Relaxed structures: NaICl2

In NaICl2, every Na atom was replaced by Li or Rb. Each began in the structure of NaICl2, and the atoms and the lattice relaxed within its symmetry.

NaICl2 (P63/mmc), relaxed in r2SCAN (our DFT code):
{"group": "P6_3/mmc", "cell": {"a": 4.361, "c": 15.587}, "sites": [["Cl", "4f", "1/3", "2/3", 0.0847], ["I", "2c", "1/3", "2/3", 0.25], ["Na", "2a", 0, 0, 0]]}

NaICl2 (P63/mmc), relaxed in PBEsol+D3(BJ) (GPAW):
{"group": "P6_3/mmc", "cell": {"a": 4.199, "c": 15.454}, "sites": [["Cl", "4f", "1/3", "2/3", 0.085], ["I", "2c", "1/3", "2/3", 0.25], ["Na", "2a", 0, 0, 0]]}

NaICl2 (P63/mmc), relaxed in GAM (VASP):
{"group": "P6_3/mmc", "cell": {"a": 4.445, "c": 15.651}, "sites": [["Cl", "4f", "1/3", "2/3", 0.0847], ["I", "2c", "1/3", "2/3", 0.25], ["Na", "2a", 0, 0, 0]]}

NaICl2 (P63/mmc), relaxed in r2SCAN+D3(BJ) (our DFT code):
{"group": "P6_3/mmc", "cell": {"a": 4.282, "c": 15.598}, "sites": [["Cl", "4f", "1/3", "2/3", 0.0853], ["I", "2c", "1/3", "2/3", 0.25], ["Na", "2a", 0, 0, 0]]}

NaICl2 (P63/mmc), relaxed in optB88-vdW (CP2K):
{"group": "P6_3/mmc", "cell": {"a": 4.345, "c": 15.757}, "sites": [["Cl", "4f", "1/3", "2/3", 0.0834], ["I", "2c", "1/3", "2/3", 0.25], ["Na", "2a", 0, 0, 0]]}

LiICl2 (P63/mmc), relaxed in r2SCAN (our DFT code):
{"group": "P6_3/mmc", "cell": {"a": 4.064, "c": 15.311}, "sites": [["Cl", "4f", "1/3", "2/3", 0.0817], ["I", "2c", "1/3", "2/3", 0.25], ["Li", "2a", 0, 0, 0]]}

LiICl2 (P63/mmc), relaxed in PBEsol+D3(BJ) (GPAW):
{"group": "P6_3/mmc", "cell": {"a": 3.906, "c": 15.096}, "sites": [["Cl", "4f", "1/3", "2/3", 0.0811], ["I", "2c", "1/3", "2/3", 0.25], ["Li", "2a", 0, 0, 0]]}

LiICl2 (P63/mmc), relaxed in GAM (VASP):
{"group": "P6_3/mmc", "cell": {"a": 4.162, "c": 15.392}, "sites": [["Cl", "4f", "1/3", "2/3", 0.0817], ["I", "2c", "1/3", "2/3", 0.25], ["Li", "2a", 0, 0, 0]]}

LiICl2 (P63/mmc), relaxed in optB88-vdW (CP2K):
{"group": "P6_3/mmc", "cell": {"a": 4.04, "c": 15.468}, "sites": [["Cl", "4f", "1/3", "2/3", 0.0803], ["I", "2c", "1/3", "2/3", 0.25], ["Li", "2a", 0, 0, 0]]}

RbICl2 (P63/mmc), relaxed in r2SCAN (our DFT code):
{"group": "P6_3/mmc", "cell": {"a": 5.323, "c": 15.342}, "sites": [["Cl", "4f", "1/3", "2/3", 0.0823], ["I", "2c", "1/3", "2/3", 0.25], ["Rb", "2a", 0, 0, 0]]}

RbICl2 (P63/mmc), relaxed in PBEsol+D3(BJ) (GPAW):
{"group": "P6_3/mmc", "cell": {"a": 5.06, "c": 15.355}, "sites": [["Cl", "4f", "1/3", "2/3", 0.0839], ["I", "2c", "1/3", "2/3", 0.25], ["Rb", "2a", 0, 0, 0]]}

RbICl2 (P63/mmc), relaxed in GAM (VASP):
{"group": "P6_3/mmc", "cell": {"a": 5.226, "c": 15.721}, "sites": [["Cl", "4f", "1/3", "2/3", 0.0859], ["I", "2c", "1/3", "2/3", 0.25], ["Rb", "2a", 0, 0, 0]]}

RbICl2 (P63/mmc), relaxed in r2SCAN+D3(BJ) (our DFT code):
{"group": "P6_3/mmc", "cell": {"a": 5.226, "c": 15.415}, "sites": [["Cl", "4f", "1/3", "2/3", 0.0834], ["I", "2c", "1/3", "2/3", 0.25], ["Rb", "2a", 0, 0, 0]]}

RbICl2 (P63/mmc), relaxed in optB88-vdW (CP2K):
{"group": "P6_3/mmc", "cell": {"a": 5.187, "c": 15.73}, "sites": [["Cl", "4f", "1/3", "2/3", 0.0834], ["I", "2c", "1/3", "2/3", 0.25], ["Rb", "2a", 0, 0, 0]]}
